Crystal record: Ta2GeC (P3m1)

This crystal was modelled from SiC (P63mc) by replacing 50% of the C by Ge in an ordered pattern, then replacing Si by Ta.

How was it computed?
We optimised the atoms and lattice with plane-wave LDA, keeping the symmetry. For comparison we relaxed it with r2SCAN+SOC and the machine-learned potential SevenNet-l3i5.

Computing times, on virtual CPUs of a shared Intel Xeon (Granite Rapids) server
Method | k-points | One run
LDA | 10×10×5 | 33 s on 1 CPU
r2SCAN+SOC | 10×10×5 | 2.5 min on 1 CPU
SevenNet-l3i5 | n/a | under 1 s on 1 CPU
One run is the wall time to compute the 4-atom cell from scratch, at fixed geometry with those k-points, plus any analysis of its bands, orbitals and charges, which differs between methods.

The cell's proportions changed by 38% as it relaxed. A machine-learned potential finds that this structure, once disturbed, distorts and gains at least 182 meV per atom. The density of states is a broadened average over interpolated bands, and can be 20% or more from the value at the Fermi level itself. The formation energy's elemental references include diamond-cubic C.

Where are the atoms?
data_Ta2GeC
_symmetry_space_group_name_H-M 'P3m1'
_symmetry_Int_Tables_number 156
_cell_length_a 3.156
_cell_length_b 3.156
_cell_length_c 7.534
_cell_angle_alpha 90
_cell_angle_beta 90
_cell_angle_gamma 120
loop_
_atom_site_label
_atom_site_fract_x
_atom_site_fract_y
_atom_site_fract_z
Ge1 0.3333 0.6667 0.8196
C1 0.6667 0.3333 0.3624
Ta1 0.3333 0.6667 0.4711
Ta2 0.6667 0.3333 0.0969

What is known of its stability?
At 0 K, LDA finds no imaginary vibration at the zone centre, though SevenNet-l3i5 finds it unstable, with imaginary vibration in a supercell of 64 atoms (down to 54i cm⁻¹). In LDA it is unstable against its elements.

What does the calculation predict?
Formation energy (eV/atom): LDA gives 0.220, r2SCAN+SOC gives 0.140, SevenNet-l3i5 gives 0.037
Volume per atom (Å³): LDA gives 16.24, r2SCAN+SOC gives 17.03, SevenNet-l3i5 gives 16.69
Bulk modulus (GPa): SevenNet-l3i5 gives 136
Density of states at E_F (states/eV per atom): LDA gives 0.59, r2SCAN+SOC gives 0.41

It has no band gap in LDA, and the states at the Fermi level are mainly Ta d.